Relaxed structures: Hf2Zr4FeSn2

In Hf2Zr4FeSn2, every Fe atom was replaced by Mn, Co or Ru. Each began in the structure of Hf2Zr4FeSn2, and the atoms and the lattice relaxed within its symmetry.

Hf2Zr4FeSn2 (Amm2), relaxed in PBEsol (our DFT code):
{"group": "Amm2", "cell": {"a": 3.398, "b": 13.697, "c": 7.931}, "sites": [["Fe", "2a", 0, 0, 0.9955], ["Hf", "4d", 0, 0.1935, 0.8062], ["Sn", "4e", 0.5, 0.1676, 0.5001], ["Zr", "2a", 0, 0, 0.3926], ["Zr", "2b", 0.5, 0, 0.7566], ["Zr", "4e", 0.5, 0.1207, 0.1214]]}

Hf2Zr4FeSn2 (Amm2), relaxed in MS-PBEl (VASP):
{"group": "Amm2", "cell": {"a": 3.381, "b": 13.896, "c": 8.038}, "sites": [["Fe", "2a", 0, 0, 0.0025], ["Hf", "4d", 0, 0.1939, 0.1943], ["Sn", "4e", 0.5, 0.1674, 0.4999], ["Zr", "2a", 0, 0, 0.6076], ["Zr", "2b", 0.5, 0, 0.2427], ["Zr", "4e", 0.5, 0.1213, 0.8795]]}

Hf2Zr4FeSn2 (Amm2), relaxed in HISS (our DFT code):
{"group": "Amm2", "cell": {"a": 3.363, "b": 13.943, "c": 8.074}, "sites": [["Fe", "2a", 0, 0, 0.002], ["Hf", "4d", 0, 0.1948, 0.1951], ["Sn", "4e", 0.5, 0.1672, 0.4998], ["Zr", "2a", 0, 0, 0.6069], ["Zr", "2b", 0.5, 0, 0.2417], ["Zr", "4e", 0.5, 0.1205, 0.8798]]}

Hf2Zr4MnSn2 (Amm2), relaxed in r2SCAN (our DFT code):
{"group": "Amm2", "cell": {"a": 3.42, "b": 13.854, "c": 8.057}, "sites": [["Hf", "4d", 0, 0.1908, 0.8086], ["Mn", "2a", 0, 0, 0.9919], ["Sn", "4e", 0.5, 0.1683, 0.5004], ["Zr", "2a", 0, 0, 0.3903], ["Zr", "2b", 0.5, 0, 0.754], ["Zr", "4e", 0.5, 0.121, 0.1229]]}

Hf2Zr4MnSn2 (Amm2), relaxed in HSE06 (our DFT code):
{"group": "Amm2", "cell": {"a": 3.389, "b": 13.856, "c": 8.119}, "sites": [["Hf", "4d", 0, 0.1894, 0.1904], ["Mn", "2a", 0, 0, 0.0107], ["Sn", "4e", 0.5, 0.1685, 0.4996], ["Zr", "2a", 0, 0, 0.61], ["Zr", "2b", 0.5, 0, 0.2461], ["Zr", "4e", 0.5, 0.1196, 0.8765]]}

Hf2Zr4MnSn2 (Amm2), relaxed in HISS (our DFT code):
{"group": "Amm2", "cell": {"a": 3.414, "b": 13.814, "c": 8.076}, "sites": [["Hf", "4d", 0, 0.1937, 0.8057], ["Mn", "2a", 0, 0, 0.987], ["Sn", "4e", 0.5, 0.1687, 0.5009], ["Zr", "2a", 0, 0, 0.3971], ["Zr", "2b", 0.5, 0, 0.7575], ["Zr", "4e", 0.5, 0.1185, 0.1226]]}

Hf2Zr4CoSn2 (Amm2), relaxed in r2SCAN (our DFT code):
{"group": "Amm2", "cell": {"a": 3.453, "b": 13.801, "c": 7.973}, "sites": [["Co", "2a", 0, 0, 0.0018], ["Hf", "4d", 0, 0.1963, 0.1967], ["Sn", "4e", 0.5, 0.1674, 0.5], ["Zr", "2a", 0, 0, 0.6036], ["Zr", "2b", 0.5, 0, 0.2416], ["Zr", "4e", 0.5, 0.1208, 0.8799]]}

Hf2Zr4CoSn2 (Amm2), relaxed in HSE06 (our DFT code):
{"group": "Amm2", "cell": {"a": 3.396, "b": 13.885, "c": 8.023}, "sites": [["Co", "2a", 0, 0, 0.999], ["Hf", "4d", 0, 0.1962, 0.8035], ["Sn", "4e", 0.5, 0.167, 0.4999], ["Zr", "2a", 0, 0, 0.3956], ["Zr", "2b", 0.5, 0, 0.7603], ["Zr", "4e", 0.5, 0.12, 0.1192]]}

Hf2Zr4CoSn2 (Amm2), relaxed in HISS (our DFT code):
{"group": "Amm2", "cell": {"a": 3.391, "b": 13.864, "c": 8.011}, "sites": [["Co", "2a", 0, 0, 0.001], ["Hf", "4d", 0, 0.1968, 0.1971], ["Sn", "4e", 0.5, 0.1671, 0.5], ["Zr", "2a", 0, 0, 0.6034], ["Zr", "2b", 0.5, 0, 0.2393], ["Zr", "4e", 0.5, 0.1198, 0.881]]}

Hf2Zr4RuSn2 (Amm2), relaxed in MS-PBEl (VASP):
{"group": "Amm2", "cell": {"a": 3.427, "b": 13.944, "c": 8.076}, "sites": [["Hf", "4d", 0, 0.196, 0.1963], ["Ru", "2a", 0, 0, 0.0028], ["Sn", "4e", 0.5, 0.1672, 0.4999], ["Zr", "2a", 0, 0, 0.604], ["Zr", "2b", 0.5, 0, 0.2527], ["Zr", "4e", 0.5, 0.1264, 0.874]]}

Hf2Zr4RuSn2 (Amm2), relaxed in r2SCAN (our DFT code):
{"group": "Amm2", "cell": {"a": 3.447, "b": 13.956, "c": 8.08}, "sites": [["Hf", "4d", 0, 0.1965, 0.1967], ["Ru", "2a", 0, 0, 0.0033], ["Sn", "4e", 0.5, 0.1674, 0.4998], ["Zr", "2a", 0, 0, 0.6032], ["Zr", "2b", 0.5, 0, 0.2516], ["Zr", "4e", 0.5, 0.1255, 0.8744]]}

Hf2Zr4RuSn2 (Amm2), relaxed in HSE06 (our DFT code):
{"group": "Amm2", "cell": {"a": 3.389, "b": 14.05, "c": 8.136}, "sites": [["Hf", "4d", 0, 0.1955, 0.8042], ["Ru", "2a", 0, 0, 0.998], ["Sn", "4e", 0.5, 0.167, 0.5], ["Zr", "2a", 0, 0, 0.3946], ["Zr", "2b", 0.5, 0, 0.749], ["Zr", "4e", 0.5, 0.1252, 0.125]]}

Hf2Zr4RuSn2 (Amm2), relaxed in HISS (our DFT code):
{"group": "Amm2", "cell": {"a": 3.383, "b": 14.037, "c": 8.132}, "sites": [["Hf", "4d", 0, 0.1959, 0.1962], ["Ru", "2a", 0, 0, 0.0019], ["Sn", "4e", 0.5, 0.1671, 0.4999], ["Zr", "2a", 0, 0, 0.605], ["Zr", "2b", 0.5, 0, 0.2508], ["Zr", "4e", 0.5, 0.1252, 0.8751]]}
